Computed properties of Sn2SSeTe2 (C2)

The starting structure is that of SnS2 (I-42d), with 1/2 of the S replaced by Te and 1/4 of the S replaced by Se in one ordered arrangement.

We optimised the atoms and lattice with plane-wave PBEsol in our DFT code, keeping the symmetry. We then ran the hybrid HSE06 (VASP) and r2SCAN (GPAW) on the result.

Computing times, on virtual CPUs of a shared Intel Xeon server
Method | k-points | One run
PBEsol (our DFT code) | 5×5×6 | 1.9 min on 1 CPU
r2SCAN (GPAW) | 5×5×6 | not given
B1WC (VASP) | 3×3×3 | not given
HSE06 (VASP) | 3×3×3 | not given
One run is the wall time to compute the 6-atom cell from scratch, at fixed geometry with those k-points, plus any analysis of its bands, orbitals and charges, which differs between methods.

Spin-orbit coupling is left out of the properties listed below, though the crystal holds Te. The formation energy's elemental references include the S8 molecule.

data_Sn2SSeTe2
_symmetry_space_group_name_H-M 'C2'
_symmetry_Int_Tables_number 5
_cell_length_a 12.842
_cell_length_b 6.249
_cell_length_c 4.942
_cell_angle_alpha 90
_cell_angle_beta 109.48
_cell_angle_gamma 90
loop_
_atom_site_label
_atom_site_fract_x
_atom_site_fract_y
_atom_site_fract_z
S1 0 0.1532 0
Se1 0 0.6581 0.5
Sn1 0.3705 0.4063 0.1008
Te1 0.201 0.563 0.2944

Property | Method and value
Band gap (eV) | PBEsol gives 0.42, HSE06 gives 1.01, r2SCAN gives 0.72
Formation energy (eV/atom) | PBEsol gives −0.177
Volume per atom (Å³) | PBEsol gives 31.16
Bulk modulus (GPa) | PBEsol gives 17
Harmonic-mean electron mass (m_e) | PBEsol gives 0.106

In PBEsol the gap is indirect; the valence edge is mainly Te p and Se p; the conduction edge is mainly Te p and Sn s. OptPBE-vdW in the program VASP has no result, as it relaxes the parent to another structure. The machine-learned potential PET-MAD-S 1.6 has no result, as it relaxes the parent to another structure.

At 0 K, PBEsol finds a vibration that is very soft or unstable.